Relaxed structures: Hg8SeTe7

In Hg8SeTe7, every Hg atom was replaced by Mg, Zn or Cd. Each began in the structure of Hg8SeTe7, and the atoms and the lattice relaxed within its symmetry.

Hg8SeTe7 (Pmm2), relaxed in PBEsol (our DFT code):
{"group": "Pmm2", "cell": {"a": 4.584, "b": 9.169, "c": 12.855}, "sites": [["Hg", "1a", 0, 0, 0.0045], ["Hg", "1a", 0, 0, 0.4997], ["Hg", "1b", 0, 0.5, 0.0001], ["Hg", "1b", 0, 0.5, 0.4886], ["Hg", "2h", 0.5, 0.2497, 0.7479], ["Hg", "2h", 0.5, 0.2603, 0.2561], ["Se", "1d", 0.5, 0.5, 0.3757], ["Te", "1c", 0.5, 0, 0.3739], ["Te", "1c", 0.5, 0, 0.8757], ["Te", "1d", 0.5, 0.5, 0.8741], ["Te", "2g", 0, 0.2531, 0.1291], ["Te", "2g", 0, 0.2536, 0.6207]]}

Hg8SeTe7 (Pmm2), relaxed in SCAN+rVV10 (VASP):
{"group": "Pmm2", "cell": {"a": 4.562, "b": 9.133, "c": 12.743}, "sites": [["Hg", "1a", 0, 0, 0.0059], ["Hg", "1a", 0, 0, 0.5001], ["Hg", "1b", 0, 0.5, 0.4912], ["Hg", "1b", 0, 0.5, 0.9985], ["Hg", "2h", 0.5, 0.2481, 0.7483], ["Hg", "2h", 0.5, 0.2573, 0.2552], ["Se", "1d", 0.5, 0.5, 0.3751], ["Te", "1c", 0.5, 0, 0.3743], ["Te", "1c", 0.5, 0, 0.8763], ["Te", "1d", 0.5, 0.5, 0.873], ["Te", "2g", 0, 0.253, 0.621], ["Te", "2g", 0, 0.2541, 0.1283]]}

Hg8SeTe7 (Pmm2), relaxed in r2SCAN+D4+SOC (our DFT code):
{"group": "Pmm2", "cell": {"a": 4.588, "b": 9.177, "c": 12.896}, "sites": [["Hg", "1a", 0, 0, 0.005], ["Hg", "1a", 0, 0, 0.4998], ["Hg", "1b", 0, 0.5, 0.4882], ["Hg", "1b", 0, 0.5, 0.9998], ["Hg", "2h", 0.5, 0.2494, 0.7478], ["Hg", "2h", 0.5, 0.2603, 0.2563], ["Se", "1d", 0.5, 0.5, 0.3757], ["Te", "1c", 0.5, 0, 0.374], ["Te", "1c", 0.5, 0, 0.8758], ["Te", "1d", 0.5, 0.5, 0.874], ["Te", "2g", 0, 0.2535, 0.1292], ["Te", "2g", 0, 0.2538, 0.6206]]}

Hg8SeTe7 (Pmm2), relaxed in HSE06 (our DFT code):
{"group": "Pmm2", "cell": {"a": 4.619, "b": 9.232, "c": 12.983}, "sites": [["Hg", "1a", 0, 0, 0.0041], ["Hg", "1a", 0, 0, 0.4994], ["Hg", "1b", 0, 0.5, 0.0002], ["Hg", "1b", 0, 0.5, 0.4893], ["Hg", "2h", 0.5, 0.2501, 0.7479], ["Hg", "2h", 0.5, 0.2601, 0.2559], ["Se", "1d", 0.5, 0.5, 0.3755], ["Te", "1c", 0.5, 0, 0.3742], ["Te", "1c", 0.5, 0, 0.8755], ["Te", "1d", 0.5, 0.5, 0.8744], ["Te", "2g", 0, 0.253, 0.1291], ["Te", "2g", 0, 0.2533, 0.6209]]}

Hg8SeTe7 (Pmm2), relaxed in HISS (our DFT code):
{"group": "Pmm2", "cell": {"a": 4.582, "b": 9.147, "c": 12.904}, "sites": [["Hg", "1a", 0, 0, 0.0043], ["Hg", "1a", 0, 0, 0.4991], ["Hg", "1b", 0, 0.5, 0.4899], ["Hg", "1b", 0, 0.5, 0.9999], ["Hg", "2h", 0.5, 0.2503, 0.7479], ["Hg", "2h", 0.5, 0.26, 0.2557], ["Se", "1d", 0.5, 0.5, 0.3756], ["Te", "1c", 0.5, 0, 0.3741], ["Te", "1c", 0.5, 0, 0.8755], ["Te", "1d", 0.5, 0.5, 0.8744], ["Te", "2g", 0, 0.2532, 0.6209], ["Te", "2g", 0, 0.2533, 0.1291]]}

Hg8SeTe7 (Pmm2), relaxed in LDA (SIESTA):
{"group": "Pmm2", "cell": {"a": 4.578, "b": 9.153, "c": 12.849}, "sites": [["Hg", "1a", 0, 0, 0.0044], ["Hg", "1a", 0, 0, 0.4999], ["Hg", "1b", 0, 0.5, 0.0001], ["Hg", "1b", 0, 0.5, 0.4877], ["Hg", "2h", 0.5, 0.2497, 0.7477], ["Hg", "2h", 0.5, 0.2604, 0.2564], ["Se", "1d", 0.5, 0.5, 0.3759], ["Te", "1c", 0.5, 0, 0.374], ["Te", "1c", 0.5, 0, 0.8757], ["Te", "1d", 0.5, 0.5, 0.8742], ["Te", "2g", 0, 0.253, 0.1293], ["Te", "2g", 0, 0.2542, 0.6206]]}

Mg8SeTe7 (Pmm2), relaxed in PBEsol (our DFT code):
{"group": "Pmm2", "cell": {"a": 4.511, "b": 9.031, "c": 12.714}, "sites": [["Mg", "1a", 0, 0, 0.0052], ["Mg", "1a", 0, 0, 0.4992], ["Mg", "1b", 0, 0.5, 0.0011], ["Mg", "1b", 0, 0.5, 0.484], ["Mg", "2h", 0.5, 0.2509, 0.7469], ["Mg", "2h", 0.5, 0.2644, 0.2587], ["Se", "1d", 0.5, 0.5, 0.3765], ["Te", "1c", 0.5, 0, 0.3729], ["Te", "1c", 0.5, 0, 0.8754], ["Te", "1d", 0.5, 0.5, 0.8745], ["Te", "2g", 0, 0.2535, 0.131], ["Te", "2g", 0, 0.2559, 0.619]]}

Mg8SeTe7 (Pmm2), relaxed in r2SCAN+D4+SOC (our DFT code):
{"group": "Pmm2", "cell": {"a": 4.512, "b": 9.032, "c": 12.725}, "sites": [["Mg", "1a", 0, 0, 0.0052], ["Mg", "1a", 0, 0, 0.4992], ["Mg", "1b", 0, 0.5, 0.0012], ["Mg", "1b", 0, 0.5, 0.484], ["Mg", "2h", 0.5, 0.2509, 0.7469], ["Mg", "2h", 0.5, 0.2643, 0.2587], ["Se", "1d", 0.5, 0.5, 0.3762], ["Te", "1c", 0.5, 0, 0.3731], ["Te", "1c", 0.5, 0, 0.8754], ["Te", "1d", 0.5, 0.5, 0.8746], ["Te", "2g", 0, 0.2536, 0.131], ["Te", "2g", 0, 0.2558, 0.619]]}

Mg8SeTe7 (Pmm2), relaxed in HISS (our DFT code):
{"group": "Pmm2", "cell": {"a": 4.516, "b": 9.041, "c": 12.752}, "sites": [["Mg", "1a", 0, 0, 0.0051], ["Mg", "1a", 0, 0, 0.4992], ["Mg", "1b", 0, 0.5, 0.0011], ["Mg", "1b", 0, 0.5, 0.4843], ["Mg", "2h", 0.5, 0.251, 0.747], ["Mg", "2h", 0.5, 0.2641, 0.2585], ["Se", "1d", 0.5, 0.5, 0.3761], ["Te", "1c", 0.5, 0, 0.3733], ["Te", "1c", 0.5, 0, 0.8754], ["Te", "1d", 0.5, 0.5, 0.8746], ["Te", "2g", 0, 0.2536, 0.1309], ["Te", "2g", 0, 0.2556, 0.6191]]}

Mg8SeTe7 (Pmm2), relaxed in LDA (SIESTA):
{"group": "Pmm2", "cell": {"a": 4.498, "b": 9.004, "c": 12.676}, "sites": [["Mg", "1a", 0, 0, 0.0051], ["Mg", "1a", 0, 0, 0.4993], ["Mg", "1b", 0, 0.5, 0.001], ["Mg", "1b", 0, 0.5, 0.4848], ["Mg", "2h", 0.5, 0.2508, 0.7471], ["Mg", "2h", 0.5, 0.2638, 0.2582], ["Se", "1d", 0.5, 0.5, 0.3765], ["Te", "1c", 0.5, 0, 0.373], ["Te", "1c", 0.5, 0, 0.8755], ["Te", "1d", 0.5, 0.5, 0.8745], ["Te", "2g", 0, 0.2535, 0.1307], ["Te", "2g", 0, 0.2556, 0.6192]]}

Zn8SeTe7 (Pmm2), relaxed in PBEsol (our DFT code):
{"group": "Pmm2", "cell": {"a": 4.258, "b": 8.515, "c": 11.995}, "sites": [["Se", "1d", 0.5, 0.5, 0.3757], ["Te", "1c", 0.5, 0, 0.374], ["Te", "1c", 0.5, 0, 0.8753], ["Te", "1d", 0.5, 0.5, 0.8747], ["Te", "2g", 0, 0.2535, 0.1296], ["Te", "2g", 0, 0.2539, 0.6203], ["Zn", "1a", 0, 0, 0.0043], ["Zn", "1a", 0, 0, 0.4993], ["Zn", "1b", 0, 0.5, 0.0005], ["Zn", "1b", 0, 0.5, 0.4872], ["Zn", "2h", 0.5, 0.251, 0.7476], ["Zn", "2h", 0.5, 0.2625, 0.257]]}

Zn8SeTe7 (Pmm2), relaxed in r2SCAN+D4+SOC (our DFT code):
{"group": "Pmm2", "cell": {"a": 4.272, "b": 8.544, "c": 12.044}, "sites": [["Se", "1d", 0.5, 0.5, 0.3757], ["Te", "1c", 0.5, 0, 0.374], ["Te", "1c", 0.5, 0, 0.8753], ["Te", "1d", 0.5, 0.5, 0.8747], ["Te", "2g", 0, 0.2536, 0.1298], ["Te", "2g", 0, 0.2539, 0.6202], ["Zn", "1a", 0, 0, 0.0044], ["Zn", "1a", 0, 0, 0.4993], ["Zn", "1b", 0, 0.5, 0.0005], ["Zn", "1b", 0, 0.5, 0.487], ["Zn", "2h", 0.5, 0.251, 0.7475], ["Zn", "2h", 0.5, 0.2626, 0.2571]]}

Zn8SeTe7 (Pmm2), relaxed in HISS (our DFT code):
{"group": "Pmm2", "cell": {"a": 4.282, "b": 8.564, "c": 12.099}, "sites": [["Se", "1d", 0.5, 0.5, 0.3756], ["Te", "1c", 0.5, 0, 0.374], ["Te", "1c", 0.5, 0, 0.8754], ["Te", "1d", 0.5, 0.5, 0.8746], ["Te", "2g", 0, 0.2537, 0.1296], ["Te", "2g", 0, 0.2538, 0.6203], ["Zn", "1a", 0, 0, 0.0044], ["Zn", "1a", 0, 0, 0.4992], ["Zn", "1b", 0, 0.5, 0.0004], ["Zn", "1b", 0, 0.5, 0.4874], ["Zn", "2h", 0.5, 0.251, 0.7476], ["Zn", "2h", 0.5, 0.2625, 0.2569]]}

Zn8SeTe7 (Pmm2), relaxed in LDA (SIESTA):
{"group": "Pmm2", "cell": {"a": 4.259, "b": 8.52, "c": 12.0}, "sites": [["Se", "1d", 0.5, 0.5, 0.3762], ["Te", "1c", 0.5, 0, 0.3735], ["Te", "1c", 0.5, 0, 0.8753], ["Te", "1d", 0.5, 0.5, 0.8747], ["Te", "2g", 0, 0.2536, 0.1299], ["Te", "2g", 0, 0.2542, 0.6201], ["Zn", "1a", 0, 0, 0.0044], ["Zn", "1a", 0, 0, 0.4992], ["Zn", "1b", 0, 0.5, 0.0007], ["Zn", "1b", 0, 0.5, 0.4867], ["Zn", "2h", 0.5, 0.251, 0.7475], ["Zn", "2h", 0.5, 0.2633, 0.2573]]}

Cd8SeTe7 (Pmm2), relaxed in PBEsol (our DFT code):
{"group": "Pmm2", "cell": {"a": 4.562, "b": 9.118, "c": 12.833}, "sites": [["Cd", "1a", 0, 0, 0.0042], ["Cd", "1a", 0, 0, 0.4994], ["Cd", "1b", 0, 0.5, 0.0005], ["Cd", "1b", 0, 0.5, 0.4873], ["Cd", "2h", 0.5, 0.2504, 0.7476], ["Cd", "2h", 0.5, 0.2615, 0.2567], ["Se", "1d", 0.5, 0.5, 0.3761], ["Te", "1c", 0.5, 0, 0.3737], ["Te", "1c", 0.5, 0, 0.8755], ["Te", "1d", 0.5, 0.5, 0.8745], ["Te", "2g", 0, 0.2531, 0.1296], ["Te", "2g", 0, 0.2543, 0.6204]]}

Cd8SeTe7 (Pmm2), relaxed in SCAN+rVV10 (VASP):
{"group": "Pmm2", "cell": {"a": 4.588, "b": 9.171, "c": 12.81}, "sites": [["Cd", "1a", 0, 0, 0.0042], ["Cd", "1a", 0, 0, 0.4977], ["Cd", "1b", 0, 0.5, 0.0006], ["Cd", "1b", 0, 0.5, 0.4889], ["Cd", "2h", 0.5, 0.25, 0.747], ["Cd", "2h", 0.5, 0.2614, 0.2573], ["Se", "1d", 0.5, 0.5, 0.3772], ["Te", "1c", 0.5, 0, 0.373], ["Te", "1c", 0.5, 0, 0.8756], ["Te", "1d", 0.5, 0.5, 0.8741], ["Te", "2g", 0, 0.2532, 0.6202], ["Te", "2g", 0, 0.2532, 0.1299]]}

Cd8SeTe7 (Pmm2), relaxed in r2SCAN+D4+SOC (our DFT code):
{"group": "Pmm2", "cell": {"a": 4.587, "b": 9.171, "c": 12.915}, "sites": [["Cd", "1a", 0, 0, 0.0044], ["Cd", "1a", 0, 0, 0.4995], ["Cd", "1b", 0, 0.5, 0.0005], ["Cd", "1b", 0, 0.5, 0.4869], ["Cd", "2h", 0.5, 0.2504, 0.7475], ["Cd", "2h", 0.5, 0.2618, 0.257], ["Se", "1d", 0.5, 0.5, 0.3762], ["Te", "1c", 0.5, 0, 0.3737], ["Te", "1c", 0.5, 0, 0.8755], ["Te", "1d", 0.5, 0.5, 0.8745], ["Te", "2g", 0, 0.2532, 0.1298], ["Te", "2g", 0, 0.2546, 0.6202]]}

Cd8SeTe7 (Pmm2), relaxed in HSE06 (our DFT code):
{"group": "Pmm2", "cell": {"a": 4.605, "b": 9.213, "c": 13.01}, "sites": [["Cd", "1a", 0, 0, 0.0041], ["Cd", "1a", 0, 0, 0.4994], ["Cd", "1b", 0, 0.5, 0.0006], ["Cd", "1b", 0, 0.5, 0.4876], ["Cd", "2h", 0.5, 0.2506, 0.7476], ["Cd", "2h", 0.5, 0.2614, 0.2567], ["Se", "1d", 0.5, 0.5, 0.3759], ["Te", "1c", 0.5, 0, 0.3738], ["Te", "1c", 0.5, 0, 0.8754], ["Te", "1d", 0.5, 0.5, 0.8746], ["Te", "2g", 0, 0.253, 0.1296], ["Te", "2g", 0, 0.2542, 0.6204]]}

Cd8SeTe7 (Pmm2), relaxed in HISS (our DFT code):
{"group": "Pmm2", "cell": {"a": 4.579, "b": 9.16, "c": 12.939}, "sites": [["Cd", "1a", 0, 0, 0.0042], ["Cd", "1a", 0, 0, 0.4995], ["Cd", "1b", 0, 0.5, 0.0006], ["Cd", "1b", 0, 0.5, 0.4873], ["Cd", "2h", 0.5, 0.2506, 0.7476], ["Cd", "2h", 0.5, 0.2614, 0.2567], ["Se", "1d", 0.5, 0.5, 0.3758], ["Te", "1c", 0.5, 0, 0.3739], ["Te", "1c", 0.5, 0, 0.8754], ["Te", "1d", 0.5, 0.5, 0.8746], ["Te", "2g", 0, 0.2531, 0.1296], ["Te", "2g", 0, 0.2543, 0.6204]]}

Cd8SeTe7 (Pmm2), relaxed in LDA (SIESTA):
{"group": "Pmm2", "cell": {"a": 4.533, "b": 9.06, "c": 12.746}, "sites": [["Cd", "1a", 0, 0, 0.0043], ["Cd", "1a", 0, 0, 0.4994], ["Cd", "1b", 0, 0.5, 0.0003], ["Cd", "1b", 0, 0.5, 0.4877], ["Cd", "2h", 0.5, 0.2503, 0.7476], ["Cd", "2h", 0.5, 0.2614, 0.2566], ["Se", "1d", 0.5, 0.5, 0.3764], ["Te", "1c", 0.5, 0, 0.3735], ["Te", "1c", 0.5, 0, 0.8756], ["Te", "1d", 0.5, 0.5, 0.8744], ["Te", "2g", 0, 0.2531, 0.1295], ["Te", "2g", 0, 0.2543, 0.6205]]}

Cd8SeTe7 (Pmm2), held on the lattice of Hg8SeTe7, relaxed in r2SCAN (our DFT code):
{"group": "Pmm2", "cell": {"a": 4.624, "b": 9.252, "c": 12.996}, "sites": [["Cd", "1a", 0, 0, 0.0044], ["Cd", "1a", 0, 0, 0.4994], ["Cd", "1b", 0, 0.5, 0.0006], ["Cd", "1b", 0, 0.5, 0.4872], ["Cd", "2h", 0.5, 0.2506, 0.7475], ["Cd", "2h", 0.5, 0.2616, 0.2569], ["Se", "1d", 0.5, 0.5, 0.376], ["Te", "1c", 0.5, 0, 0.3737], ["Te", "1c", 0.5, 0, 0.8754], ["Te", "1d", 0.5, 0.5, 0.8745], ["Te", "2g", 0, 0.2532, 0.1297], ["Te", "2g", 0, 0.2543, 0.6202]]}

Cd8SeTe7 (Pmm2), held on the lattice of Hg8SeTe7, relaxed in PBEsol (our DFT code):
{"group": "Pmm2", "cell": {"a": 4.584, "b": 9.169, "c": 12.855}, "sites": [["Cd", "1a", 0, 0, 0.0042], ["Cd", "1a", 0, 0, 0.4993], ["Cd", "1b", 0, 0.5, 0.0006], ["Cd", "1b", 0, 0.5, 0.4875], ["Cd", "2h", 0.5, 0.2505, 0.7476], ["Cd", "2h", 0.5, 0.2615, 0.2567], ["Se", "1d", 0.5, 0.5, 0.3761], ["Te", "1c", 0.5, 0, 0.3737], ["Te", "1c", 0.5, 0, 0.8754], ["Te", "1d", 0.5, 0.5, 0.8745], ["Te", "2g", 0, 0.2531, 0.1296], ["Te", "2g", 0, 0.2541, 0.6204]]}

Cd8SeTe7 (Pmm2), held on the lattice of Hg8SeTe7, relaxed in r2SCAN+D4+SOC (our DFT code):
{"group": "Pmm2", "cell": {"a": 4.588, "b": 9.177, "c": 12.896}, "sites": [["Cd", "1a", 0, 0, 0.0045], ["Cd", "1a", 0, 0, 0.4995], ["Cd", "1b", 0, 0.5, 0.0005], ["Cd", "1b", 0, 0.5, 0.4869], ["Cd", "2h", 0.5, 0.2504, 0.7475], ["Cd", "2h", 0.5, 0.2618, 0.257], ["Se", "1d", 0.5, 0.5, 0.3762], ["Te", "1c", 0.5, 0, 0.3736], ["Te", "1c", 0.5, 0, 0.8755], ["Te", "1d", 0.5, 0.5, 0.8744], ["Te", "2g", 0, 0.2532, 0.1298], ["Te", "2g", 0, 0.2546, 0.6201]]}

Cd8SeTe7 (Pmm2), held on the lattice of Hg8SeTe7, relaxed in HSE06 (our DFT code):
{"group": "Pmm2", "cell": {"a": 4.619, "b": 9.232, "c": 12.981}, "sites": [["Cd", "1a", 0, 0, 0.0041], ["Cd", "1a", 0, 0, 0.4993], ["Cd", "1b", 0, 0.5, 0.0006], ["Cd", "1b", 0, 0.5, 0.4876], ["Cd", "2h", 0.5, 0.2506, 0.7476], ["Cd", "2h", 0.5, 0.2615, 0.2567], ["Se", "1d", 0.5, 0.5, 0.3759], ["Te", "1c", 0.5, 0, 0.3738], ["Te", "1c", 0.5, 0, 0.8754], ["Te", "1d", 0.5, 0.5, 0.8746], ["Te", "2g", 0, 0.253, 0.1296], ["Te", "2g", 0, 0.2542, 0.6204]]}

Cd8SeTe7 (Pmm2), held on the lattice of Hg8SeTe7, relaxed in HISS (our DFT code):
{"group": "Pmm2", "cell": {"a": 4.581, "b": 9.148, "c": 12.903}, "sites": [["Cd", "1a", 0, 0, 0.0041], ["Cd", "1a", 0, 0, 0.4994], ["Cd", "1b", 0, 0.5, 0.0005], ["Cd", "1b", 0, 0.5, 0.4872], ["Cd", "2h", 0.5, 0.2506, 0.7475], ["Cd", "2h", 0.5, 0.2615, 0.2567], ["Se", "1d", 0.5, 0.5, 0.376], ["Te", "1c", 0.5, 0, 0.3739], ["Te", "1c", 0.5, 0, 0.8755], ["Te", "1d", 0.5, 0.5, 0.8747], ["Te", "2g", 0, 0.2531, 0.1297], ["Te", "2g", 0, 0.2544, 0.6204]]}

Cd8SeTe7 (Pmm2), held on the lattice of Hg8SeTe7, relaxed in LDA (SIESTA):
{"group": "Pmm2", "cell": {"a": 4.579, "b": 9.154, "c": 12.85}, "sites": [["Cd", "1a", 0, 0, 0.0041], ["Cd", "1a", 0, 0, 0.4992], ["Cd", "1b", 0, 0.5, 0.0005], ["Cd", "1b", 0, 0.5, 0.488], ["Cd", "2h", 0.5, 0.2505, 0.7476], ["Cd", "2h", 0.5, 0.2614, 0.2565], ["Se", "1d", 0.5, 0.5, 0.3762], ["Te", "1c", 0.5, 0, 0.3736], ["Te", "1c", 0.5, 0, 0.8755], ["Te", "1d", 0.5, 0.5, 0.8745], ["Te", "2g", 0, 0.2531, 0.1296], ["Te", "2g", 0, 0.254, 0.6205]]}
